Relaxed structures: Ag4SnSb

In Ag4SnSb, every Ag atom was replaced by In or Au. Each began in the structure of Ag4SnSb, and the atoms and the lattice relaxed within its symmetry.

Ag4SnSb (P4mm), relaxed in LDA (VASP):
{"group": "P4mm", "cell": {"a": 4.162, "c": 6.72}, "sites": [["Ag", "1a", 0, 0, 0.284], ["Ag", "1b", 0.5, 0.5, 0.7128], ["Ag", "2c", 0, 0.5, 0.0006], ["Sb", "1a", 0, 0, 0.6944], ["Sn", "1b", 0.5, 0.5, 0.3064]]}

Ag4SnSb (P4mm), relaxed in vdW-DF (SIESTA):
{"group": "P4mm", "cell": {"a": 4.395, "c": 7.202}, "sites": [["Ag", "1a", 0, 0, 0.2783], ["Ag", "1b", 0.5, 0.5, 0.7172], ["Ag", "2c", 0, 0.5, 0.0005], ["Sb", "1a", 0, 0, 0.6907], ["Sn", "1b", 0.5, 0.5, 0.3117]]}

In4SnSb (P4mm), relaxed in LDA (VASP):
{"group": "P4mm", "cell": {"a": 4.287, "c": 8.523}, "sites": [["In", "1a", 0, 0, 0.3434], ["In", "1b", 0.5, 0.5, 0.6507], ["In", "2c", 0, 0.5, 0.0052], ["Sb", "1a", 0, 0, 0.6955], ["Sn", "1b", 0.5, 0.5, 0.299]]}

In4SnSb (P4mm), relaxed in r2SCAN (our DFT code):
{"group": "P4mm", "cell": {"a": 4.359, "c": 8.776}, "sites": [["In", "1a", 0, 0, 0.3483], ["In", "1b", 0.5, 0.5, 0.6432], ["In", "2c", 0, 0.5, 0.0085], ["Sb", "1a", 0, 0, 0.6931], ["Sn", "1b", 0.5, 0.5, 0.2973]]}

In4SnSb (P4mm), relaxed in OFR2 (VASP):
{"group": "P4mm", "cell": {"a": 4.321, "c": 8.692}, "sites": [["In", "1a", 0, 0, 0.3482], ["In", "1b", 0.5, 0.5, 0.6447], ["In", "2c", 0, 0.5, 0.0066], ["Sb", "1a", 0, 0, 0.6946], ["Sn", "1b", 0.5, 0.5, 0.2981]]}

In4SnSb (P4mm), relaxed in HSE06 (our DFT code):
{"group": "P4mm", "cell": {"a": 4.355, "c": 8.828}, "sites": [["In", "1a", 0, 0, 0.3556], ["In", "1b", 0.5, 0.5, 0.6382], ["In", "2c", 0, 0.5, 0.0041], ["Sb", "1a", 0, 0, 0.7032], ["Sn", "1b", 0.5, 0.5, 0.2937]]}

In4SnSb (P4mm), relaxed in vdW-DF (SIESTA):
{"group": "P4mm", "cell": {"a": 4.719, "c": 8.82}, "sites": [["In", "1a", 0, 0, 0.3585], ["In", "1b", 0.5, 0.5, 0.6366], ["In", "2c", 0, 0.5, 0.0013], ["Sb", "1a", 0, 0, 0.7303], ["Sn", "1b", 0.5, 0.5, 0.2709]]}

Au4SnSb (P4mm), unstable to distortion according to a learned potential, relaxed in LDA (VASP):
{"group": "P4mm", "cell": {"a": 4.051, "c": 7.192}, "sites": [["Au", "1a", 0, 0, 0.2849], ["Au", "1b", 0.5, 0.5, 0.7136], ["Au", "2c", 0, 0.5, 0.0028], ["Sb", "1a", 0, 0, 0.6663], ["Sn", "1b", 0.5, 0.5, 0.3285]]}

Au4SnSb (P4mm), unstable to distortion according to a learned potential, relaxed in r2SCAN (our DFT code) (doubtful: it relaxed to a cell whose proportions differ from the given one's by over 8%):
{"group": "P4mm", "cell": {"a": 4.329, "c": 6.687}, "sites": [["Au", "1a", 0, 0, 0.2884], ["Au", "1b", 0.5, 0.5, 0.7069], ["Au", "2c", 0, 0.5, 0.0023], ["Sb", "1a", 0, 0, 0.6961], ["Sn", "1b", 0.5, 0.5, 0.303]]}

Au4SnSb (P4mm), unstable to distortion according to a learned potential, relaxed in OFR2 (VASP):
{"group": "P4mm", "cell": {"a": 4.066, "c": 7.338}, "sites": [["Au", "1a", 0, 0, 0.2875], ["Au", "1b", 0.5, 0.5, 0.7114], ["Au", "2c", 0, 0.5, 0.0039], ["Sb", "1a", 0, 0, 0.6626], ["Sn", "1b", 0.5, 0.5, 0.3295]]}

Au4SnSb (P4mm), unstable to distortion according to a learned potential, relaxed in vdW-DF (SIESTA):
{"group": "P4mm", "cell": {"a": 4.25, "c": 7.614}, "sites": [["Au", "1a", 0, 0, 0.2847], ["Au", "1b", 0.5, 0.5, 0.7156], ["Au", "2c", 0, 0.5, 0.0033], ["Sb", "1a", 0, 0, 0.6635], ["Sn", "1b", 0.5, 0.5, 0.3284]]}
